Relaxed structures: TaWMo

The outermost plane of Mo on both faces of a (100) film of TaWMo was replaced by Ti, Nb or Re. The film has 15 atoms in its cell. They relaxed, at the in-plane lattice that an earlier step gave it.

A (100) film of TaWMo, about 8 Å thick (on the ordered crystal's own axes), relaxed in PBEsol:
15
Lattice="7.0807 0 0 -1.4541 4.2986 0 0 0 19.3508" pbc="T T F"
Ta 6.122 2.071 6.506
Mo 2.209 0.747 6.673
W 3.631 3.623 6.664
Mo 1.401 2.869 8.011
Ta 0.049 0.017 8.058
W 4.179 1.414 8.112
Mo 2.149 0.727 9.675
Ta -0.692 2.161 9.675
W 3.473 3.57 9.675
W 4.179 1.414 11.239
Ta 0.049 0.017 11.292
Mo 1.401 2.869 11.339
Mo 2.209 0.747 12.678
W 3.631 3.623 12.687
Ta 6.122 2.071 12.845

A (100) film of TaWMo, about 8 Å thick (on the ordered crystal's own axes), with Ti for the outermost Mo, relaxed in PBEsol:
15
Lattice="7.0807 0 0 -1.4541 4.2986 0 0 0 19.3393" pbc="T T F"
Ti 2.223 0.752 6.552
Ta -0.694 2.161 6.579
W 3.396 3.544 6.775
Ta 0.008 0.003 8.033
W 4.231 1.431 8.074
Mo 1.381 2.862 8.058
Mo 2.139 0.724 9.67
Ta 6.351 2.148 9.67
W 3.453 3.563 9.67
Ta 0.008 0.003 11.307
W 4.231 1.431 11.266
Mo 1.381 2.862 11.281
W 3.396 3.544 12.565
Ti 2.223 0.752 12.787
Ta -0.694 2.161 12.76

A (100) film of TaWMo, about 8 Å thick (on the ordered crystal's own axes), with Nb for the outermost Mo, relaxed in PBEsol:
15
Lattice="7.0807 0 0 -1.4541 4.2986 0 0 0 19.3393" pbc="T T F"
Nb 2.291 0.775 6.477
Ta -0.652 2.175 6.572
W 3.288 3.507 6.702
Ta 0 0 8.028
W 4.242 1.435 8.072
Mo 1.375 2.86 8.096
Mo 2.148 0.727 9.67
Ta 6.343 2.146 9.67
W 3.453 3.563 9.67
Mo 1.375 2.86 11.244
Ta 0 0 11.311
W 4.242 1.435 11.267
W 3.288 3.507 12.637
Ta -0.652 2.175 12.768
Nb 2.291 0.775 12.862

A (100) film of TaWMo, about 8 Å thick (on the ordered crystal's own axes), with Re for the outermost Mo, relaxed in PBEsol:
15
Lattice="7.0807 0 0 -1.4541 4.2986 0 0 0 19.3393" pbc="T T F"
Ta 6.138 2.076 6.49
Re 2.174 0.736 6.734
W 3.632 3.624 6.654
Mo 1.405 2.87 7.979
Ta 0.051 0.017 8.061
W 4.184 1.415 8.1
Mo 2.155 0.729 9.67
Ta -0.674 2.167 9.67
W 3.464 3.567 9.67
W 4.184 1.415 11.239
Ta 0.051 0.017 11.279
Mo 1.405 2.87 11.361
Re 2.174 0.736 12.605
W 3.632 3.624 12.686
Ta 6.138 2.076 12.849
